Relaxed structures: Ba2LaCu3O7

A uniaxial stress strained Ba2LaCu3O7 along [001]. Positive strain is tensile. Indices refer to the conventional cell of the ordered crystal (Pmmm). The atoms and the rest of the lattice relaxed, so that the only stress is the imposed one.

Ba2LaCu3O7 (Pmmm), +1% uniaxial strain along [001], relaxed in PBEsol (Quantum ESPRESSO) (doubtful):
{"group": "Pmmm", "cell": {"a": 3.845, "b": 3.902, "c": 11.789}, "sites": [["Ba", "2q", 0, 0, 0.1785], ["Cu", "1f", 0.5, 0.5, 0], ["Cu", "2t", 0.5, 0.5, 0.3427], ["La", "1c", 0, 0, 0.5], ["O", "1b", 0.5, 0, 0], ["O", "2r", 0, 0.5, 0.3673], ["O", "2s", 0.5, 0, 0.366], ["O", "2t", 0.5, 0.5, 0.1572]]}

Ba2LaCu3O7 (Pmmm), +2% uniaxial strain along [001], relaxed in PBEsol (Quantum ESPRESSO) (doubtful):
{"group": "Pmmm", "cell": {"a": 3.835, "b": 3.898, "c": 11.906}, "sites": [["Ba", "2q", 0, 0, 0.1783], ["Cu", "1f", 0.5, 0.5, 0], ["Cu", "2t", 0.5, 0.5, 0.3429], ["La", "1c", 0, 0, 0.5], ["O", "1b", 0.5, 0, 0], ["O", "2r", 0, 0.5, 0.3682], ["O", "2s", 0.5, 0, 0.3662], ["O", "2t", 0.5, 0.5, 0.1561]]}

Ba2LaCu3O7 (Pmmm), +3% uniaxial strain along [001], relaxed in PBEsol (Quantum ESPRESSO) (doubtful):
{"group": "Pmmm", "cell": {"a": 3.822, "b": 3.896, "c": 12.022}, "sites": [["Ba", "2q", 0, 0, 0.1782], ["Cu", "1f", 0.5, 0.5, 0], ["Cu", "2t", 0.5, 0.5, 0.3435], ["La", "1c", 0, 0, 0.5], ["O", "1b", 0.5, 0, 0], ["O", "2r", 0, 0.5, 0.3693], ["O", "2s", 0.5, 0, 0.3662], ["O", "2t", 0.5, 0.5, 0.1549]]}

Ba2LaCu3O7 (Pmmm), +3% uniaxial strain along [001], other dimensions held, relaxed in PBEsol (Quantum ESPRESSO) (doubtful):
{"group": "Pmmm", "cell": {"a": 3.859, "b": 3.909, "c": 12.022}, "sites": [["Ba", "2q", 0, 0, 0.1786], ["Cu", "1f", 0.5, 0.5, 0], ["Cu", "2t", 0.5, 0.5, 0.3441], ["La", "1c", 0, 0, 0.5], ["O", "1b", 0.5, 0, 0], ["O", "2r", 0, 0.5, 0.3687], ["O", "2s", 0.5, 0, 0.3673], ["O", "2t", 0.5, 0.5, 0.1549]]}
